Relaxed structures: TaNbN

In TaNbN, every Nb atom was replaced by Ti or Hf. Each began in the structure of TaNbN, and the atoms and the lattice relaxed within its symmetry.

TaTiN (P31m), relaxed in PBEsol (VASP):
{"group": "P31m", "cell": {"a": 5.2, "c": 4.802}, "sites": [["N", "1a", 0, 0, 0.0146], ["N", "2b", "1/3", "2/3", 0.4888], ["Ta", "3c", 0, 0.3347, 0.7531], ["Ti", "3c", 0, 0.6637, 0.2495]]}

TaHfN (P31m), relaxed in PBEsol (VASP):
{"group": "P31m", "cell": {"a": 5.385, "c": 4.98}, "sites": [["Hf", "3c", 0, 0.6655, 0.2471], ["N", "1a", 0, 0, 0.9918], ["N", "2b", "1/3", "2/3", 0.5072], ["Ta", "3c", 0, 0.335, 0.7509]]}

TaHfN (P31m), held on the lattice of TaNbN, relaxed in r2SCAN (VASP):
{"group": "P31m", "cell": {"a": 5.299, "c": 4.958}, "sites": [["Hf", "3c", 0, 0.6653, 0.2457], ["N", "1a", 0, 0, 0.9931], ["N", "2b", "1/3", "2/3", 0.5058], ["Ta", "3c", 0, 0.3357, 0.7528]]}

TaHfN (P31m), held on the lattice of TaNbN, relaxed in PBEsol (VASP):
{"group": "P31m", "cell": {"a": 5.263, "c": 4.933}, "sites": [["Hf", "3c", 0, 0.6653, 0.2462], ["N", "1a", 0, 0, 0.9925], ["N", "2b", "1/3", "2/3", 0.507], ["Ta", "3c", 0, 0.3352, 0.7516]]}
